Monoclinic KAgSiO3 from first principles

The starting structure is that of KNaTiO3 (C2/c), with Ti replaced by Si and Na replaced by Ag.

The geometry is from PBEsol (our DFT code, 420 eV cutoff) under symmetry constraints. Single-point runs followed with the hybrid PBE0@PBE (GPAW). Values from the machine-learned potential MACE-MPA-0 and r2SCAN (our DFT code) follow a separate relaxation.

Computing times, on virtual CPUs of a shared Intel Xeon (Granite Rapids) server
Method | k-points | One run
PBEsol (our DFT code) | 5×5×5 | 56 s on 1 CPU
r2SCAN (our DFT code) | 5×5×5 | 37 s on 1 CPU
PBE0@PBE (GPAW) | 3×3×3 | not given
MACE-MPA-0 | n/a | under 1 s on 1 CPU
One run is the wall time to compute the 12-atom cell from scratch, at fixed geometry with those k-points, plus any analysis of its bands, orbitals and charges, which differs between methods.

data_KAgSiO3
_symmetry_space_group_name_H-M 'C2/c'
_symmetry_Int_Tables_number 15
_cell_length_a 6.128
_cell_length_b 10.978
_cell_length_c 5.059
_cell_angle_alpha 90
_cell_angle_beta 97.13
_cell_angle_gamma 90
loop_
_atom_site_label
_atom_site_fract_x
_atom_site_fract_y
_atom_site_fract_z
O1 0.1726 0.0304 0.083
O2 0 0.199 0.75
Si1 0 0.0528 0.75
K1 0 0.2542 0.25
Ag1 0 0.5603 0.25

Si has 5 O at 1.60 to 1.89 Å.

At 0 K, PBEsol finds it unstable, with imaginary vibration at the zone centre (down to 42i cm⁻¹).

Property | Method and value
Band gap (eV) | PBEsol gives 1.57, PBE0@PBE gives 3.82, r2SCAN gives 2.06
Formation energy (eV/atom) | PBEsol gives −1.817, MACE-MPA-0 gives −1.902, r2SCAN gives −1.945
Volume per atom (Å³) | PBEsol gives 14.07, MACE-MPA-0 gives 15.37, r2SCAN gives 13.97
Bulk modulus (GPa) | MACE-MPA-0 gives 37
Harmonic-mean electron mass (m_e) | PBEsol gives 0.426, r2SCAN gives 0.434
Harmonic-mean hole mass (m_e) | PBEsol gives 1.16
Highest TO phonon at Γ (cm⁻¹) | PBEsol gives 969, MACE-MPA-0 gives 955, r2SCAN gives 983

In PBEsol the gap is indirect; the valence edge is mainly Ag d and O p.